Relaxed structures: Ba2CuO4

One point defect at a time was put into Ba2CuO4: O vacancy (next to 1 Cu); H interstitial. The perfect cell has 35 atoms. Its lattice was held, and the atoms relaxed.

Ba2CuO4 (I4/mmm), relaxed in r2SCAN:
{"group": "I4/mmm", "cell": {"a": 4.009, "c": 12.914}, "sites": [["Ba", "4e", 0, 0, 0.3583], ["Cu", "2a", 0, 0, 0], ["O", "4c", 0, 0.5, 0], ["O", "4e", 0, 0, 0.1469]]}

Ba2CuO4 (I4/mmm), relaxed in PBEsol:
{"group": "I4/mmm", "cell": {"a": 3.981, "c": 12.754}, "sites": [["Ba", "4e", 0, 0, 0.3582], ["Cu", "2a", 0, 0, 0], ["O", "4c", 0, 0.5, 0], ["O", "4e", 0, 0, 0.149]]}

A neutral O vacancy (next to 1 Cu) in Ba2CuO4 (I4/mmm), 35-atom cell, relaxed in r2SCAN:
{"group": "I4", "cell": {"a": 8.965, "c": 12.914}, "sites": [["Ba", "2a", 0, 0, 0.0347], ["Ba", "2a", 0, 0, 0.7595], ["Ba", "8c", 0.1007, 0.6986, 0.5404], ["Ba", "8c", 0.1055, 0.6883, 0.2588], ["Cu", "2a", 0, 0, 0.4138], ["Cu", "8c", 0.1011, 0.6995, 0.9004], ["O", "2a", 0, 0, 0.5616], ["O", "4b", 0, 0.5, 0.4004], ["O", "8c", 0.0937, 0.1882, 0.3936], ["O", "8c", 0.1015, 0.6975, 0.7525], ["O", "8c", 0.1016, 0.701, 0.0488], ["O", "8c", 0.1033, 0.1971, 0.9002]]}

A neutral O vacancy (next to 1 Cu) in Ba2CuO4 (I4/mmm), 35-atom cell, relaxed in PBEsol:
{"group": "I4", "cell": {"a": 8.903, "c": 12.754}, "sites": [["Ba", "2a", 0, 0, 0.0352], ["Ba", "2a", 0, 0, 0.7595], ["Ba", "8c", 0.1008, 0.6985, 0.5406], ["Ba", "8c", 0.1056, 0.6878, 0.2583], ["Cu", "2a", 0, 0, 0.4145], ["Cu", "8c", 0.102, 0.6994, 0.9004], ["O", "2a", 0, 0, 0.5634], ["O", "4b", 0, 0.5, 0.4004], ["O", "8c", 0.0948, 0.1898, 0.393], ["O", "8c", 0.1004, 0.1983, 0.9004], ["O", "8c", 0.102, 0.6977, 0.7504], ["O", "8c", 0.1022, 0.7011, 0.0508]]}

A neutral H interstitial in Ba2CuO4 (I4/mmm), 35-atom cell, relaxed in r2SCAN:
36
Lattice="-4.0094 -8.0188 0 -8.0188 4.0094 0 -2.0047 6.0141 -6.457" pbc="T T T"
Cu -14.006 2.011 -6.454
O -5.989 4.021 -6.447
O -12.016 6.009 -6.442
Cu -10.012 6.024 -6.444
Cu -5.993 5.996 -6.444
O -4 5.993 -6.45
Cu -5.935 2.003 -6.341
Ba -11.993 0.009 -4.696
Ba -8.011 0.006 -4.666
Ba -7.994 4.015 -4.656
O -5.978 -1.996 -4.55
Ba -3.962 -0.038 -4.647
O -9.951 2.004 -4.578
Ba -3.956 4.026 -4.616
O -5.981 1.995 -4.498
O -9.993 6.011 -4.545
O -5.993 6.021 -4.541
O -7.964 -4 -1.925
O -4.015 -4.009 -1.933
Ba -6.073 -1.834 -1.864
O -8.03 0.02 -1.903
O -3.996 -0.031 -1.905
Ba -2.061 1.84 -1.866
O -8.003 4.008 -1.908
Ba -9.995 -2.033 -1.832
Ba -9.978 2.005 -1.822
Ba -5.998 2.027 -1.834
H -4.941 -4.006 -1.622
O -5.919 -4.009 -0.141
O -3.984 -6.047 -0.008
O -9.954 -4.005 -0.028
Cu -7.962 -4.006 -0.031
O -7.989 -1.995 -0.014
O -6.004 0.021 -0.007
O -7.995 2.028 -0.005
O -3.978 1.992 -0.03

A neutral H interstitial in Ba2CuO4 (I4/mmm), 35-atom cell, relaxed in PBEsol:
36
Lattice="-3.9815 -7.963 0 -7.963 3.9815 0 -1.9907 5.9722 -6.3772" pbc="T T T"
Cu -13.906 1.998 -6.373
O -5.945 3.984 -6.369
O -3.967 5.949 -6.371
O -11.917 5.967 -6.371
Cu -9.939 5.981 -6.365
Cu -5.95 5.954 -6.363
Cu -5.885 1.988 -6.252
Ba -11.91 0.01 -4.635
Ba -7.954 0.008 -4.61
Ba -3.932 -0.037 -4.589
Ba -7.935 3.985 -4.599
Ba -3.926 3.997 -4.557
O -5.934 -1.979 -4.473
O -9.878 1.989 -4.499
O -9.92 5.966 -4.467
O -5.948 5.979 -4.46
O -5.934 1.981 -4.407
O -7.913 -3.972 -1.928
O -4.015 -3.981 -1.925
Ba -6.028 -1.817 -1.851
O -7.973 0.022 -1.908
O -3.967 -0.032 -1.905
Ba -2.043 1.823 -1.852
O -7.947 3.98 -1.909
Ba -9.929 -2.015 -1.814
Ba -9.912 1.987 -1.804
Ba -5.956 2.014 -1.815
H -4.945 -3.978 -1.546
O -5.885 -3.982 -0.161
O -3.955 -5.992 -0.011
O -9.885 -3.976 -0.03
Cu -7.903 -3.978 -0.034
O -7.932 -1.983 -0.016
O -5.962 0.022 -0.008
O -7.937 2.015 -0.007
O -3.95 1.974 -0.031
